Relaxed structures: Cu2ZnGeS4

In Cu2ZnGeS4, one Ge atom in 4 was replaced by Ti or W. All runs used one cell of 32 atoms, in which the atoms and the lattice relaxed.

Cu2ZnGeS4 (I-42m), relaxed in r2SCAN+D3(BJ)-ATM (our DFT code):
{"group": "I-42m", "cell": {"a": 5.262, "c": 10.575}, "sites": [["Cu", "4d", 0, 0.5, 0.25], ["Ge", "2b", 0, 0, 0.5], ["S", "8i", 0.2424, 0.2424, 0.6271], ["Zn", "2a", 0, 0, 0]]}

Ti substituting for Ge in Cu2ZnGeS4 (I-42m), 1 in 4, relaxed in HSE06 (our DFT code):
{"group": "I-4m2", "cell": {"a": 7.533, "c": 21.411}, "sites": [["Cu", "16j", 0.2483, 0.2493, 0.8748], ["Ge", "2a", 0, 0, 0], ["Ge", "2c", 0, 0.5, 0.25], ["Ge", "2d", 0, 0.5, 0.75], ["S", "8i", 0, 0.2399, 0.0622], ["S", "8i", 0, 0.2435, 0.5629], ["S", "8i", 0, 0.2593, 0.8117], ["S", "8i", 0, 0.261, 0.3127], ["Ti", "2b", 0, 0, 0.5], ["Zn", "4e", 0, 0, 0.2509], ["Zn", "4f", 0, 0.5, 0.5008]]}

Ti substituting for Ge in Cu2ZnGeS4 (I-42m), 1 in 4, relaxed in PBEsol (our DFT code):
{"group": "I-4m2", "cell": {"a": 7.456, "c": 20.978}, "sites": [["Cu", "16j", 0.2488, 0.2496, 0.875], ["Ge", "2a", 0, 0, 0], ["Ge", "2c", 0, 0.5, 0.25], ["Ge", "2d", 0, 0.5, 0.75], ["S", "8i", 0, 0.2443, 0.0641], ["S", "8i", 0, 0.2464, 0.5646], ["S", "8i", 0, 0.2553, 0.8139], ["S", "8i", 0, 0.2566, 0.3147], ["Ti", "2b", 0, 0, 0.5], ["Zn", "4e", 0, 0, 0.2507], ["Zn", "4f", 0, 0.5, 0.5012]]}

Ti substituting for Ge in Cu2ZnGeS4 (I-42m), 1 in 4, relaxed in r2SCAN (our DFT code):
{"group": "I-4m2", "cell": {"a": 7.495, "c": 21.193}, "sites": [["Cu", "16j", 0.2483, 0.2495, 0.8749], ["Ge", "2a", 0, 0, 0], ["Ge", "2c", 0, 0.5, 0.25], ["Ge", "2d", 0, 0.5, 0.75], ["S", "8i", 0, 0.2424, 0.0632], ["S", "8i", 0, 0.246, 0.5642], ["S", "8i", 0, 0.2569, 0.8128], ["S", "8i", 0, 0.2587, 0.3139], ["Ti", "2b", 0, 0, 0.5], ["Zn", "4e", 0, 0, 0.251], ["Zn", "4f", 0, 0.5, 0.5013]]}

Ti substituting for Ge in Cu2ZnGeS4 (I-42m), 1 in 4, relaxed in BEEF-vdW (VASP):
{"group": "I-4m2", "cell": {"a": 7.612, "c": 21.59}, "sites": [["Cu", "16j", 0.2486, 0.2501, 0.8751], ["Ge", "2a", 0, 0, 0], ["Ge", "2c", 0, 0.5, 0.25], ["Ge", "2d", 0, 0.5, 0.75], ["S", "8i", 0, 0.2418, 0.0629], ["S", "8i", 0, 0.2441, 0.5632], ["S", "8i", 0, 0.2578, 0.8127], ["S", "8i", 0, 0.259, 0.3135], ["Ti", "2b", 0, 0, 0.5], ["Zn", "4e", 0, 0, 0.2506], ["Zn", "4f", 0, 0.5, 0.5013]]}

Ti substituting for Ge in Cu2ZnGeS4 (I-42m), 1 in 4, relaxed in r2SCAN+D3(BJ)-ATM (our DFT code):
{"group": "I-4m2", "cell": {"a": 7.465, "c": 21.103}, "sites": [["Cu", "16j", 0.2483, 0.2494, 0.8749], ["Ge", "2a", 0, 0, 0], ["Ge", "2c", 0, 0.5, 0.25], ["Ge", "2d", 0, 0.5, 0.75], ["S", "8i", 0, 0.2426, 0.0633], ["S", "8i", 0, 0.2463, 0.5643], ["S", "8i", 0, 0.2566, 0.8128], ["S", "8i", 0, 0.2585, 0.314], ["Ti", "2b", 0, 0, 0.5], ["Zn", "4e", 0, 0, 0.251], ["Zn", "4f", 0, 0.5, 0.5012]]}

W substituting for Ge in Cu2ZnGeS4 (I-42m), 1 in 4, spin-polarized, relaxed in HSE06 (our DFT code):
{"group": "I-4m2", "cell": {"a": 7.539, "c": 21.43}, "sites": [["Cu", "16j", 0.2476, 0.2481, 0.8745], ["Ge", "2a", 0, 0, 0], ["Ge", "2c", 0, 0.5, 0.25], ["Ge", "2d", 0, 0.5, 0.75], ["S", "8i", 0, 0.2404, 0.0619], ["S", "8i", 0, 0.2444, 0.5642], ["S", "8i", 0, 0.2587, 0.8114], ["S", "8i", 0, 0.2616, 0.3128], ["W", "2b", 0, 0, 0.5], ["Zn", "4e", 0, 0, 0.2515], ["Zn", "4f", 0, 0.5, 0.5016]]}

W substituting for Ge in Cu2ZnGeS4 (I-42m), 1 in 4, spin-polarized, relaxed in PBEsol (our DFT code) (doubtful):
{"group": "I-4m2", "cell": {"a": 7.466, "c": 20.983}, "sites": [["Cu", "16j", 0.2488, 0.2492, 0.1251], ["Ge", "2a", 0, 0, 0], ["Ge", "2c", 0, 0.5, 0.25], ["Ge", "2d", 0, 0.5, 0.75], ["S", "8i", 0, 0.2436, 0.5646], ["S", "8i", 0, 0.2454, 0.064], ["S", "8i", 0, 0.2549, 0.3146], ["S", "8i", 0, 0.2554, 0.8145], ["W", "2b", 0, 0, 0.5], ["Zn", "4e", 0, 0, 0.2503], ["Zn", "4f", 0, 0.5, 0.502]]}

W substituting for Ge in Cu2ZnGeS4 (I-42m), 1 in 4, spin-polarized, relaxed in r2SCAN (our DFT code):
{"group": "I-4m2", "cell": {"a": 7.497, "c": 21.202}, "sites": [["Cu", "16j", 0.2478, 0.2485, 0.8747], ["Ge", "2a", 0, 0, 0], ["Ge", "2c", 0, 0.5, 0.25], ["Ge", "2d", 0, 0.5, 0.75], ["S", "8i", 0, 0.2429, 0.063], ["S", "8i", 0, 0.2457, 0.5651], ["S", "8i", 0, 0.2564, 0.8126], ["S", "8i", 0, 0.2591, 0.314], ["W", "2b", 0, 0, 0.5], ["Zn", "4e", 0, 0, 0.2514], ["Zn", "4f", 0, 0.5, 0.5019]]}

W substituting for Ge in Cu2ZnGeS4 (I-42m), 1 in 4, spin-polarized, relaxed in BEEF-vdW (VASP):
{"group": "I-4m2", "cell": {"a": 7.624, "c": 21.59}, "sites": [["Cu", "16j", 0.2486, 0.2487, 0.8748], ["Ge", "2a", 0, 0, 0], ["Ge", "2c", 0, 0.5, 0.25], ["Ge", "2d", 0, 0.5, 0.75], ["S", "8i", 0, 0.2426, 0.0629], ["S", "8i", 0, 0.2427, 0.5637], ["S", "8i", 0, 0.2575, 0.8129], ["S", "8i", 0, 0.2583, 0.3134], ["W", "2b", 0, 0, 0.5], ["Zn", "4e", 0, 0, 0.2506], ["Zn", "4f", 0, 0.5, 0.5014]]}

W substituting for Ge in Cu2ZnGeS4 (I-42m), 1 in 4, spin-polarized, relaxed in r2SCAN+D3(BJ)-ATM (our DFT code):
{"group": "I-4m2", "cell": {"a": 7.468, "c": 21.114}, "sites": [["Cu", "16j", 0.2477, 0.2484, 0.8746], ["Ge", "2a", 0, 0, 0], ["Ge", "2c", 0, 0.5, 0.25], ["Ge", "2d", 0, 0.5, 0.75], ["S", "8i", 0, 0.2431, 0.063], ["S", "8i", 0, 0.2461, 0.5653], ["S", "8i", 0, 0.2561, 0.8126], ["S", "8i", 0, 0.2589, 0.3141], ["W", "2b", 0, 0, 0.5], ["Zn", "4e", 0, 0, 0.2515], ["Zn", "4f", 0, 0.5, 0.5018]]}
